Relaxed structures: BaAl2Ge2

Films of BaAl2Ge2 with (100) faces were cut to different thicknesses. Each has the bulk's composition, and bare surfaces. The in-plane lattice was held at the bulk's, and all atoms relaxed.

BaAl2Ge2 (I4/mmm), relaxed in PBEsol (GPAW):
{"group": "I4/mmm", "cell": {"a": 4.248, "c": 12.602}, "sites": [["Al", "4d", 0, 0.5, 0.25], ["Ba", "2a", 0, 0, 0], ["Ge", "4e", 0, 0, 0.3701]]}

BaAl2Ge2 (I4/mmm), relaxed in r2SCAN (VASP) (doubtful: it relaxed to a cell whose proportions differ from the given one's by over 8%):
{"group": "I4/mmm", "cell": {"a": 4.149, "c": 13.778}, "sites": [["Al", "4d", 0, 0.5, 0.25], ["Ba", "2a", 0, 0, 0], ["Ge", "4e", 0, 0, 0.3616]]}

The (100) surface of BaAl2Ge2 (I4/mmm), 4.3 Å film, relaxed in PBEsol (GPAW):
10
Lattice="12.6036 0 0 0 4.2482 0 0 0 15.1321" pbc="T T F"
Al 3.122 0 6.499
Al 9.481 0 6.499
Ge 1.733 2.124 6.464
Ge 10.871 2.124 6.464
Ba 6.302 2.124 6.819
Ba 0 0 8.313
Al 3.18 2.124 8.633
Al 9.424 2.124 8.633
Ge 4.569 0 8.669
Ge 8.034 0 8.669

The (100) surface of BaAl2Ge2 (I4/mmm), 6.4 Å film, relaxed in PBEsol (GPAW):
15
Lattice="12.6036 0 0 0 4.2482 0 0 0 17.2643" pbc="T T F"
Ge 2.053 2.124 6.413
Ba 6.302 2.124 6.373
Ge 10.551 2.124 6.413
Al 3.398 0 6.539
Al 9.206 0 6.539
Ba 0 0 8.632
Ge 5.028 0 8.632
Ge 7.576 0 8.632
Al 3.35 2.124 8.632
Al 9.254 2.124 8.632
Al 3.398 0 10.725
Al 9.206 0 10.725
Ge 2.053 2.124 10.852
Ba 6.302 2.124 10.891
Ge 10.551 2.124 10.852

The (100) surface of BaAl2Ge2 (I4/mmm), 6.4 Å film, relaxed in r2SCAN (VASP):
15
Lattice="13.779 0 0 0 4.1491 0 0 0 17.2643" pbc="T T F"
Ba 6.889 2.075 6.302
Ge 2.49 2.075 6.533
Ge 11.289 2.075 6.533
Al 3.865 0 6.568
Al 9.914 0 6.568
Ba 0 0 8.632
Ge 5.584 0 8.632
Ge 8.195 0 8.632
Al 3.904 2.075 8.632
Al 9.875 2.075 8.632
Al 3.865 0 10.696
Al 9.914 0 10.696
Ge 2.49 2.075 10.731
Ge 11.289 2.075 10.731
Ba 6.889 2.075 10.962

The (100) surface of BaAl2Ge2 (I4/mmm), 8.5 Å film, relaxed in PBEsol (GPAW):
20
Lattice="12.6036 0 0 0 4.2482 0 0 0 19.3964" pbc="T T F"
Ge 2.287 2.124 6.351
Ge 10.316 2.124 6.351
Al 3.516 0 6.715
Al 9.088 0 6.715
Ba 6.302 2.124 6.706
Ba 0 0 8.014
Al 3.339 2.124 8.717
Al 9.264 2.124 8.717
Ge 4.93 0 8.974
Ge 7.674 0 8.974
Ge 1.372 2.124 10.423
Ge 11.231 2.124 10.423
Al 2.963 0 10.68
Al 9.641 0 10.68
Ba 6.302 2.124 11.383
Ba 0 0 12.691
Al 2.786 2.124 12.682
Al 9.818 2.124 12.682
Ge 4.015 0 13.046
Ge 8.589 0 13.046

The (100) surface of BaAl2Ge2 (I4/mmm), 8.5 Å film, relaxed in r2SCAN (VASP):
20
Lattice="13.779 0 0 0 4.1491 0 0 0 19.3964" pbc="T T F"
Ge 2.429 2.075 6.381
Ge 11.35 2.075 6.381
Al 3.652 0 6.824
Al 10.127 0 6.824
Ba 6.889 2.075 7.034
Ba 0 0 7.959
Al 3.605 2.075 8.713
Al 10.174 2.075 8.713
Ge 5.166 0 8.957
Ge 8.613 0 8.957
Ge 1.723 2.075 10.439
Ge 12.056 2.075 10.439
Al 3.285 0 10.684
Al 10.494 0 10.684
Ba 6.889 2.075 11.437
Ba 0 0 12.362
Al 3.237 2.075 12.572
Al 10.542 2.075 12.572
Ge 4.46 0 13.015
Ge 9.319 0 13.015
